Relaxed structures: In2SeS

Biaxial strain was applied to In2SeS in the (0001) plane. Positive strain is tensile. The atoms and the rest of the lattice relaxed, so that the only stress is the imposed one.

In2SeS (P-6m2), +1% biaxial strain in the (0001) plane, relaxed in PBE+D3(BJ) (GPAW):
{"group": "P-6m2", "cell": {"a": 3.985, "c": 16.3}, "sites": [["In", "2g", 0, 0, 0.0853], ["In", "2h", "1/3", "2/3", 0.4143], ["S", "2g", 0, 0, 0.3458], ["Se", "2h", "1/3", "2/3", 0.1653]]}

In2SeS (P-6m2), +2% biaxial strain in the (0001) plane, relaxed in PBE+D3(BJ) (GPAW):
{"group": "P-6m2", "cell": {"a": 4.024, "c": 16.179}, "sites": [["In", "2g", 0, 0, 0.086], ["In", "2h", "1/3", "2/3", 0.4136], ["S", "2g", 0, 0, 0.3461], ["Se", "2h", "1/3", "2/3", 0.1652]]}

In2SeS (P-6m2), +3% biaxial strain in the (0001) plane, relaxed in PBE+D3(BJ) (GPAW):
{"group": "P-6m2", "cell": {"a": 4.064, "c": 16.042}, "sites": [["In", "2g", 0, 0, 0.0868], ["In", "2h", "1/3", "2/3", 0.4127], ["S", "2g", 0, 0, 0.3463], ["Se", "2h", "1/3", "2/3", 0.1653]]}

In2SeS (P-6m2), +3% biaxial strain in the (0001) plane, other dimensions held, relaxed in PBE+D3(BJ) (GPAW):
{"group": "P-6m2", "cell": {"a": 4.064, "c": 16.413}, "sites": [["In", "2g", 0, 0, 0.0852], ["In", "2h", "1/3", "2/3", 0.4144], ["S", "2g", 0, 0, 0.3488], ["Se", "2h", "1/3", "2/3", 0.1625]]}
